Relaxed structures: Mg2InAl3O8

One point defect at a time was put into Mg2InAl3O8: O vacancy (site 6 of 8); O vacancy (site 7 of 8). The perfect cell has 56 atoms. Its lattice was held, and the atoms relaxed.

A neutral O vacancy (site 6 of 8) in Mg2InAl3O8 (Cm), 56-atom cell, relaxed in PBE:
55
Lattice="-0.6361 -6.4079 5.5399 0.6361 -6.4079 -5.5399 8.4664 1.602 -0.0213" pbc="T T T"
O 1.561 -6.371 -3.74
Al 3.432 -6.425 -3.426
O 5.334 -6.437 -3.168
O 5.339 -3.17 -3.187
In 0.436 -7.96 -2.724
O 3.255 -8.024 -2.472
O 3.434 -4.803 -2.483
Mg 5.828 -8.026 -2.159
In 0.795 -4.806 -2.179
Mg 5.832 -4.797 -2.203
Mg 5.806 -1.593 -2.159
O 7.789 -8.017 -1.806
O 7.738 -4.878 -1.669
O 7.722 -1.522 -1.676
O 1.22 -11.224 -0.672
Al 3.095 -11.208 -0.614
O 1.196 -8.05 -0.625
Al 3.084 -8.011 -0.611
Al 3.302 -4.801 -0.639
O 1.176 -1.554 -0.606
Al 3.067 -1.612 -0.6
O 4.963 -11.202 -0.47
O 4.953 -7.997 -0.434
O 5.096 -4.799 -0.395
O 4.949 -1.634 -0.423
Al 8.453 -5.107 0.047
Al 0.058 -12.699 0.056
Al 0.064 -9.764 0.061
Al 8.398 -1.35 0.075
O 3.086 -9.61 0.299
O 3.038 -6.348 0.26
O 3.009 -3.267 0.257
O 3.106 -0.001 0.304
Mg 5.495 -9.609 0.544
Mg 5.396 0.009 0.541
O 7.459 -9.624 0.556
Mg 5.467 -6.441 0.579
Mg 5.568 -3.179 0.569
O 7.562 -3.129 0.631
O 7.435 -6.514 0.73
O 7.397 0.095 0.719
O 0.888 -6.449 1.722
O 0.894 -3.141 1.747
O 0.926 -9.659 1.798
Al 2.802 -9.597 2.103
Al 2.764 -6.398 2.103
Al 2.775 -3.207 2.098
O 4.671 -3.21 2.334
O 4.641 -6.403 2.362
In -0.176 -8.067 2.831
In -0.176 -4.799 2.751
O 2.566 -4.801 3.039
O 2.595 -7.998 3.072
Mg 5.201 -4.803 3.357
O 7.155 -4.804 3.702

A neutral O vacancy (site 7 of 8) in Mg2InAl3O8 (Cm), 56-atom cell, relaxed in PBE:
55
Lattice="-0.6361 -6.4079 5.5399 0.6361 -6.4079 -5.5399 8.4664 1.602 -0.0213" pbc="T T T"
Al 0.73 -6.398 -5.525
O 1.562 -6.381 -3.746
Al 3.433 -6.375 -3.386
O 5.317 -6.388 -3.141
O 5.321 -3.228 -3.138
In 0.463 -8.012 -2.754
In 0.42 -4.802 -2.755
O 3.268 -8.017 -2.459
Mg 5.854 -4.809 -2.151
Mg 5.808 -8.008 -2.148
Mg 5.794 -1.601 -2.147
O 7.772 -8.007 -1.788
O 7.788 -4.815 -1.779
O 7.758 -1.597 -1.782
O 1.202 -11.21 -0.656
O 1.207 -8.012 -0.653
O 1.218 -4.8 -0.692
O 1.204 -1.609 -0.659
Al 3.097 -11.214 -0.568
Al 3.101 -7.998 -0.586
Al 3.095 -4.805 -0.616
Al 3.101 -1.615 -0.586
O 4.967 -4.807 -0.457
O 4.98 -11.215 -0.406
O 4.983 -8.004 -0.412
O 4.985 -1.605 -0.404
Al 0.095 -9.619 0.011
Al 0.098 -6.423 0.017
Al 0.092 -3.191 0.01
O 3.089 -9.6 0.328
O 3.085 -6.398 0.334
O 3.091 -3.213 0.336
O 3.082 -0.013 0.324
Mg 5.455 -9.609 0.573
Mg 5.463 -6.401 0.567
Mg 5.465 -3.213 0.566
Mg 5.466 0 0.577
O 7.467 -9.609 0.673
O 7.475 -6.412 0.673
O 7.479 -3.214 0.658
O 7.478 0.013 0.68
O 0.923 -9.631 1.796
O 0.917 -6.409 1.777
O 0.916 -3.209 1.77
Al 2.8 -6.404 2.145
Al 2.802 -3.209 2.144
Al 2.796 -9.645 2.157
O 4.697 -6.402 2.386
O 4.701 -3.207 2.388
In -0.194 -8.011 2.787
In -0.199 -4.806 2.778
O 2.643 -8.005 3.084
O 2.63 -4.805 3.095
Mg 5.179 -4.806 3.401
O 7.139 -4.804 3.76
